Relaxed structures: HfTaS2Te2

One point defect at a time was put into HfTaS2Te2: S vacancy (next to 3 Ta); Te vacancy (next to 3 Ta). The perfect cell has 24 atoms. Its lattice was held, and the atoms relaxed.

A neutral S vacancy (next to 3 Ta) in HfTaS2Te2 (P3m1), 24-atom cell, relaxed in r2SCAN+D3(BJ):
{"group": "P3m1", "cell": {"a": 7.307, "c": 12.786}, "sites": [["Hf", "1a", 0, 0, 0.4899], ["Hf", "3d", 0.0001, 0.5001, 0.4863], ["S", "1b", "1/3", "2/3", 0.3794], ["S", "3d", 0.3308, 0.1654, 0.381], ["S", "3d", 0.3311, 0.1655, 0.8728], ["Ta", "1a", 0, 0, 0.9856], ["Ta", "3d", 0.5386, 0.0772, 0.9928], ["Te", "1c", "2/3", "1/3", 0.1613], ["Te", "1c", "2/3", "1/3", 0.6373], ["Te", "3d", 0.1679, 0.3358, 0.6382], ["Te", "3d", 0.1715, 0.343, 0.1178]]}

A neutral S vacancy (next to 3 Ta) in HfTaS2Te2 (P3m1), 24-atom cell, relaxed in rVV10:
{"group": "P3m1", "cell": {"a": 7.382, "c": 12.838}, "sites": [["Hf", "1a", 0, 0, 0.4895], ["Hf", "3d", 0.0002, 0.5001, 0.4853], ["S", "1b", "1/3", "2/3", 0.3772], ["S", "3d", 0.3304, 0.1652, 0.379], ["S", "3d", 0.3309, 0.1655, 0.8711], ["Ta", "1a", 0, 0, 0.9858], ["Ta", "3d", 0.5382, 0.0764, 0.9924], ["Te", "1c", "2/3", "1/3", 0.1636], ["Te", "1c", "2/3", "1/3", 0.6393], ["Te", "3d", 0.1682, 0.3364, 0.6405], ["Te", "3d", 0.1717, 0.3434, 0.12]]}

A neutral S vacancy (next to 3 Ta) in HfTaS2Te2 (P3m1), 24-atom cell, relaxed in r2SCAN+rVV10:
{"group": "P3m1", "cell": {"a": 7.311, "c": 12.82}, "sites": [["Hf", "1c", "2/3", "1/3", 0.4898], ["Hf", "3d", 0.1666, 0.3332, 0.4863], ["S", "1a", 0, 0, 0.3795], ["S", "3d", 0.5011, 0.0022, 0.8731], ["S", "3d", 0.5012, 0.0025, 0.3812], ["Ta", "1c", "2/3", "1/3", 0.9855], ["Ta", "3d", 0.2052, 0.4105, 0.993], ["Te", "1b", "1/3", "2/3", 0.1611], ["Te", "1b", "1/3", "2/3", 0.6371], ["Te", "3d", 0.3237, 0.1619, 0.1176], ["Te", "3d", 0.331, 0.1655, 0.6379]]}

A neutral Te vacancy (next to 3 Ta) in HfTaS2Te2 (P3m1), 24-atom cell, relaxed in r2SCAN+D3(BJ):
{"group": "P3m1", "cell": {"a": 7.307, "c": 12.786}, "sites": [["Hf", "1b", "1/3", "2/3", 0.4823], ["Hf", "3d", 0.3335, 0.1668, 0.4856], ["S", "1c", "2/3", "1/3", 0.3784], ["S", "1c", "2/3", "1/3", 0.8478], ["S", "3d", 0.1599, 0.3199, 0.8983], ["S", "3d", 0.1656, 0.3313, 0.3782], ["Ta", "1b", "1/3", "2/3", 0.9802], ["Ta", "3d", 0.4028, 0.2014, 0.9817], ["Te", "1a", 0, 0, 0.6371], ["Te", "3d", 0.0029, 0.5015, 0.6352], ["Te", "3d", 0.0054, 0.5027, 0.1348]]}

A neutral Te vacancy (next to 3 Ta) in HfTaS2Te2 (P3m1), 24-atom cell, relaxed in rVV10:
{"group": "P3m1", "cell": {"a": 7.382, "c": 12.838}, "sites": [["Hf", "1b", "1/3", "2/3", 0.4806], ["Hf", "3d", 0.3335, 0.1668, 0.4845], ["S", "1c", "2/3", "1/3", 0.3764], ["S", "1c", "2/3", "1/3", 0.8464], ["S", "3d", 0.1592, 0.3185, 0.8979], ["S", "3d", 0.1654, 0.3309, 0.3759], ["Ta", "1b", "1/3", "2/3", 0.9809], ["Ta", "3d", 0.4009, 0.2005, 0.9816], ["Te", "1a", 0, 0, 0.6395], ["Te", "3d", 0.0036, 0.5018, 0.6372], ["Te", "3d", 0.0047, 0.5024, 0.1373]]}

A neutral Te vacancy (next to 3 Ta) in HfTaS2Te2 (P3m1), 24-atom cell, relaxed in r2SCAN+rVV10:
{"group": "P3m1", "cell": {"a": 7.311, "c": 12.82}, "sites": [["Hf", "1b", "1/3", "2/3", 0.4823], ["Hf", "3d", 0.3335, 0.1668, 0.4856], ["S", "1c", "2/3", "1/3", 0.3786], ["S", "1c", "2/3", "1/3", 0.8478], ["S", "3d", 0.1599, 0.3198, 0.8984], ["S", "3d", 0.1657, 0.3313, 0.3784], ["Ta", "1b", "1/3", "2/3", 0.9802], ["Ta", "3d", 0.4028, 0.2014, 0.9815], ["Te", "1a", 0, 0, 0.6369], ["Te", "3d", 0.0029, 0.5014, 0.6351], ["Te", "3d", 0.0053, 0.5027, 0.1345]]}
